Relaxed structures: WS3

In WS3, one W atom in 8 was replaced by V, Nb or Mo. All runs used one cell of 32 atoms, in which the atoms and the lattice relaxed.

WS3 (Pm-3m), relaxed in SCAN (VASP):
{"group": "Pm-3m", "cell": {"a": 4.641}, "sites": [["S", "3d", 0, 0, 0.5], ["W", "1a", 0, 0, 0]]}

V substituting for W in WS3 (Pm-3m), 1 in 8, spin-polarized, relaxed in r2SCAN (VASP):
{"group": "Pm-3m", "cell": {"a": 9.296}, "sites": [["S", "6e", 0, 0, 0.2483], ["S", "6f", 0.2502, 0.5, 0.5], ["S", "12h", 0, 0.2502, 0.5], ["V", "1a", 0, 0, 0], ["W", "1b", 0.5, 0.5, 0.5], ["W", "3c", 0, 0.5, 0.5], ["W", "3d", 0, 0, 0.5]]}

V substituting for W in WS3 (Pm-3m), 1 in 8, spin-polarized, relaxed in PBEsol (GPAW):
{"group": "Pm-3m", "cell": {"a": 9.253}, "sites": [["S", "6e", 0, 0, 0.2479], ["S", "6f", 0.2502, 0.5, 0.5], ["S", "12h", 0, 0.2502, 0.5], ["V", "1a", 0, 0, 0], ["W", "1b", 0.5, 0.5, 0.5], ["W", "3c", 0, 0.5, 0.5], ["W", "3d", 0, 0, 0.5]]}

Nb substituting for W in WS3 (Pm-3m), 1 in 8, relaxed in r2SCAN (VASP):
{"group": "Pm-3m", "cell": {"a": 9.349}, "sites": [["Nb", "1a", 0, 0, 0], ["S", "6e", 0, 0, 0.2541], ["S", "6f", 0.2502, 0.5, 0.5], ["S", "12h", 0, 0.2508, 0.5], ["W", "1b", 0.5, 0.5, 0.5], ["W", "3c", 0, 0.5, 0.5], ["W", "3d", 0, 0, 0.5]]}

Nb substituting for W in WS3 (Pm-3m), 1 in 8, relaxed in PBEsol (GPAW):
{"group": "Pm-3m", "cell": {"a": 9.305}, "sites": [["Nb", "1a", 0, 0, 0], ["S", "6e", 0, 0, 0.2535], ["S", "6f", 0.2502, 0.5, 0.5], ["S", "12h", 0, 0.2507, 0.5], ["W", "1b", 0.5, 0.5, 0.5], ["W", "3c", 0, 0.5, 0.5], ["W", "3d", 0, 0, 0.5]]}

Mo substituting for W in WS3 (Pm-3m), 1 in 8, relaxed in r2SCAN (VASP):
{"group": "Pm-3m", "cell": {"a": 9.318}, "sites": [["Mo", "1a", 0, 0, 0], ["S", "6e", 0, 0, 0.2507], ["S", "6f", 0.25, 0.5, 0.5], ["S", "12h", 0, 0.2501, 0.5], ["W", "1b", 0.5, 0.5, 0.5], ["W", "3c", 0, 0.5, 0.5], ["W", "3d", 0, 0, 0.5]]}

Mo substituting for W in WS3 (Pm-3m), 1 in 8, relaxed in PBEsol (GPAW):
{"group": "Pm-3m", "cell": {"a": 9.276}, "sites": [["Mo", "1a", 0, 0, 0], ["S", "6e", 0, 0, 0.2504], ["S", "6f", 0.25, 0.5, 0.5], ["S", "12h", 0, 0.2501, 0.5], ["W", "1b", 0.5, 0.5, 0.5], ["W", "3c", 0, 0.5, 0.5], ["W", "3d", 0, 0, 0.5]]}

Mo substituting for W in WS3 (Pm-3m), 1 in 8, relaxed in SCAN (VASP):
{"group": "Pm-3m", "cell": {"a": 9.285}, "sites": [["Mo", "1a", 0, 0, 0], ["S", "6e", 0, 0, 0.251], ["S", "6f", 0.25, 0.5, 0.5], ["S", "12h", 0, 0.2501, 0.5], ["W", "1b", 0.5, 0.5, 0.5], ["W", "3c", 0, 0.5, 0.5], ["W", "3d", 0, 0, 0.5]]}
